Relaxed structures: CrSnO2

In CrSnO2, every Cr atom was replaced by Co, Ni or Cu. Each began in the structure of CrSnO2, and the atoms and the lattice relaxed within its symmetry.

CrSnO2 (P63/mmc), spin-polarized, relaxed in LDA (SIESTA):
{"group": "P6_3/mmc", "cell": {"a": 3.019, "c": 12.992}, "sites": [["Cr", "2a", 0, 0, 0], ["O", "4f", "1/3", "2/3", 0.0728], ["Sn", "2c", "1/3", "2/3", 0.25]]}

CoSnO2 (P63/mmc), relaxed in PBEsol (our DFT code):
{"group": "P6_3/mmc", "cell": {"a": 2.97, "c": 12.675}, "sites": [["Co", "2a", 0, 0, 0], ["O", "4f", "1/3", "2/3", 0.0712], ["Sn", "2c", "1/3", "2/3", 0.25]]}

CoSnO2 (P63/mmc), relaxed in HSE06 (our DFT code):
{"group": "P6_3/mmc", "cell": {"a": 2.959, "c": 12.814}, "sites": [["Co", "2a", 0, 0, 0], ["O", "4f", "1/3", "2/3", 0.0723], ["Sn", "2c", "1/3", "2/3", 0.25]]}

CoSnO2 (P63/mmc), relaxed in HISS (our DFT code):
{"group": "P6_3/mmc", "cell": {"a": 2.942, "c": 12.774}, "sites": [["Co", "2a", 0, 0, 0], ["O", "4f", "1/3", "2/3", 0.0724], ["Sn", "2c", "1/3", "2/3", 0.25]]}

CoSnO2 (P63/mmc), relaxed in LDA (SIESTA):
{"group": "P6_3/mmc", "cell": {"a": 2.945, "c": 12.645}, "sites": [["Co", "2a", 0, 0, 0], ["O", "4f", "1/3", "2/3", 0.0707], ["Sn", "2c", "1/3", "2/3", 0.25]]}

NiSnO2 (P63/mmc), spin-polarized, not the ground state, relaxed in PBEsol (our DFT code) (doubtful):
{"group": "P6_3/mmc", "cell": {"a": 3.024, "c": 12.514}, "sites": [["Ni", "2a", 0, 0, 0], ["O", "4f", "1/3", "2/3", 0.0753], ["Sn", "2c", "1/3", "2/3", 0.25]]}

NiSnO2 (P63/mmc), spin-polarized, not the ground state, relaxed in HSE06 (our DFT code):
{"group": "P6_3/mmc", "cell": {"a": 3.108, "c": 12.168}, "sites": [["Ni", "2a", 0, 0, 0], ["O", "4f", "1/3", "2/3", 0.0854], ["Sn", "2c", "1/3", "2/3", 0.25]]}

NiSnO2 (P63/mmc), spin-polarized, not the ground state, relaxed in HISS (our DFT code):
{"group": "P6_3/mmc", "cell": {"a": 3.088, "c": 12.134}, "sites": [["Ni", "2a", 0, 0, 0], ["O", "4f", "1/3", "2/3", 0.0866], ["Sn", "2c", "1/3", "2/3", 0.25]]}

NiSnO2 (P63/mmc), spin-polarized, not the ground state, relaxed in LDA (SIESTA) (doubtful):
{"group": "P6_3/mmc", "cell": {"a": 2.994, "c": 12.521}, "sites": [["Ni", "2a", 0, 0, 0], ["O", "4f", "1/3", "2/3", 0.0739], ["Sn", "2c", "1/3", "2/3", 0.25]]}

CuSnO2 (P63/mmc), spin-polarized, unstable to distortion according to a learned potential, relaxed in PBEsol (our DFT code):
{"group": "P6_3/mmc", "cell": {"a": 3.086, "c": 12.383}, "sites": [["Cu", "2a", 0, 0, 0], ["O", "4f", "1/3", "2/3", 0.0807], ["Sn", "2c", "1/3", "2/3", 0.25]]}

CuSnO2 (P63/mmc), spin-polarized, unstable to distortion according to a learned potential, relaxed in LDA (SIESTA) (doubtful):
{"group": "P6_3/mmc", "cell": {"a": 3.053, "c": 12.397}, "sites": [["Cu", "2a", 0, 0, 0], ["O", "4f", "1/3", "2/3", 0.0783], ["Sn", "2c", "1/3", "2/3", 0.25]]}

CoSnO2 (P63/mmc), held on the lattice of CrSnO2, relaxed in r2SCAN (our DFT code):
{"group": "P6_3/mmc", "cell": {"a": 3.058, "c": 13.091}, "sites": [["Co", "2a", 0, 0, 0], ["O", "4f", "1/3", "2/3", 0.0707], ["Sn", "2c", "1/3", "2/3", 0.25]]}

CoSnO2 (P63/mmc), held on the lattice of CrSnO2, relaxed in PBEsol (our DFT code):
{"group": "P6_3/mmc", "cell": {"a": 3.048, "c": 13.037}, "sites": [["Co", "2a", 0, 0, 0], ["O", "4f", "1/3", "2/3", 0.0691], ["Sn", "2c", "1/3", "2/3", 0.25]]}

CoSnO2 (P63/mmc), held on the lattice of CrSnO2, relaxed in HSE06 (our DFT code):
{"group": "P6_3/mmc", "cell": {"a": 3.054, "c": 13.073}, "sites": [["Co", "2a", 0, 0, 0], ["O", "4f", "1/3", "2/3", 0.0704], ["Sn", "2c", "1/3", "2/3", 0.25]]}

CoSnO2 (P63/mmc), held on the lattice of CrSnO2, relaxed in HISS (our DFT code):
{"group": "P6_3/mmc", "cell": {"a": 3.042, "c": 13.029}, "sites": [["Co", "2a", 0, 0, 0], ["O", "4f", "1/3", "2/3", 0.0704], ["Sn", "2c", "1/3", "2/3", 0.25]]}

CoSnO2 (P63/mmc), held on the lattice of CrSnO2, relaxed in LDA (SIESTA):
{"group": "P6_3/mmc", "cell": {"a": 3.019, "c": 12.993}, "sites": [["Co", "2a", 0, 0, 0], ["O", "4f", "1/3", "2/3", 0.0685], ["Sn", "2c", "1/3", "2/3", 0.25]]}
